Relaxed structures: Ta5Pd2

In Ta5Pd2, every Ta atom was replaced by Ti, V or Hf. Each began in the structure of Ta5Pd2, and the atoms and the lattice relaxed within its symmetry.

Ti5Pd2 (I4/mmm), unstable to distortion according to a learned potential, relaxed in PBEsol (VASP):
{"group": "I4/mmm", "cell": {"a": 3.31, "c": 20.214}, "sites": [["Pd", "4e", 0, 0, 0.2902], ["Ti", "2a", 0, 0, 0], ["Ti", "4e", 0, 0, 0.1495], ["Ti", "4e", 0, 0, 0.4328]]}

V5Pd2 (I4/mmm), relaxed in PBEsol (VASP):
{"group": "I4/mmm", "cell": {"a": 2.962, "c": 21.445}, "sites": [["Pd", "4e", 0, 0, 0.2946], ["V", "2a", 0, 0, 0], ["V", "4e", 0, 0, 0.1357], ["V", "4e", 0, 0, 0.4315]]}

Hf5Pd2 (I4/mmm), relaxed in PBEsol (VASP):
{"group": "I4/mmm", "cell": {"a": 3.292, "c": 24.999}, "sites": [["Hf", "2a", 0, 0, 0], ["Hf", "4e", 0, 0, 0.1623], ["Hf", "4e", 0, 0, 0.4173], ["Pd", "4e", 0, 0, 0.2827]]}

V5Pd2 (I4/mmm), held on the lattice of Ta5Pd2, relaxed in r2SCAN (VASP):
{"group": "I4/mmm", "cell": {"a": 3.286, "c": 22.212}, "sites": [["Pd", "4e", 0, 0, 0.3059], ["V", "2a", 0, 0, 0], ["V", "4e", 0, 0, 0.1312], ["V", "4e", 0, 0, 0.4344]]}

V5Pd2 (I4/mmm), held on the lattice of Ta5Pd2, relaxed in PBEsol (VASP):
{"group": "I4/mmm", "cell": {"a": 3.267, "c": 21.984}, "sites": [["Pd", "4e", 0, 0, 0.3027], ["V", "2a", 0, 0, 0], ["V", "4e", 0, 0, 0.1334], ["V", "4e", 0, 0, 0.4331]]}
